Relaxed structures: Na2Zn2CSe

A uniaxial stress strained Na2Zn2CSe along [110]. Positive strain is tensile. Indices refer to the conventional cell of the ordered crystal (P4mm). The atoms and the rest of the lattice relaxed, so that the only stress is the imposed one.

Na2Zn2CSe (P4mm), -1.5% uniaxial strain along [110], relaxed in PBEsol (VASP):
{"group": "Cmm2", "cell": {"a": 5.347, "b": 5.465, "c": 7.122}, "sites": [["C", "2b", 0, 0.5, 0.1536], ["Na", "2a", 0, 0, 0.3535], ["Na", "2b", 0, 0.5, 0.6511], ["Se", "2a", 0, 0, 0.7572], ["Zn", "4c", 0.25, 0.25, 0.0423]]}

Na2Zn2CSe (P4mm), +1.5% uniaxial strain along [110], relaxed in PBEsol (VASP):
{"group": "Cmm2", "cell": {"a": 5.4, "b": 5.51, "c": 7.11}, "sites": [["C", "2b", 0, 0.5, 0.8507], ["Na", "2a", 0, 0, 0.646], ["Na", "2b", 0, 0.5, 0.3432], ["Se", "2a", 0, 0, 0.2436], ["Zn", "4c", 0.25, 0.25, 0.9582]]}

Na2Zn2CSe (P4mm), +3% uniaxial strain along [110], relaxed in PBEsol (VASP):
{"group": "Cmm2", "cell": {"a": 5.37, "b": 5.591, "c": 7.102}, "sites": [["C", "2b", 0, 0.5, 0.8526], ["Na", "2a", 0, 0, 0.6459], ["Na", "2b", 0, 0.5, 0.3411], ["Se", "2a", 0, 0, 0.2435], ["Zn", "4c", 0.25, 0.25, 0.9584]]}

Na2Zn2CSe (P4mm), +3% uniaxial strain along [110], other dimensions held, relaxed in PBEsol (VASP):
{"group": "Cmm2", "cell": {"a": 5.428, "b": 5.591, "c": 7.102}, "sites": [["C", "2b", 0, 0.5, 0.8561], ["Na", "2a", 0, 0, 0.6456], ["Na", "2b", 0, 0.5, 0.3362], ["Se", "2a", 0, 0, 0.2441], ["Zn", "4c", 0.25, 0.25, 0.959]]}
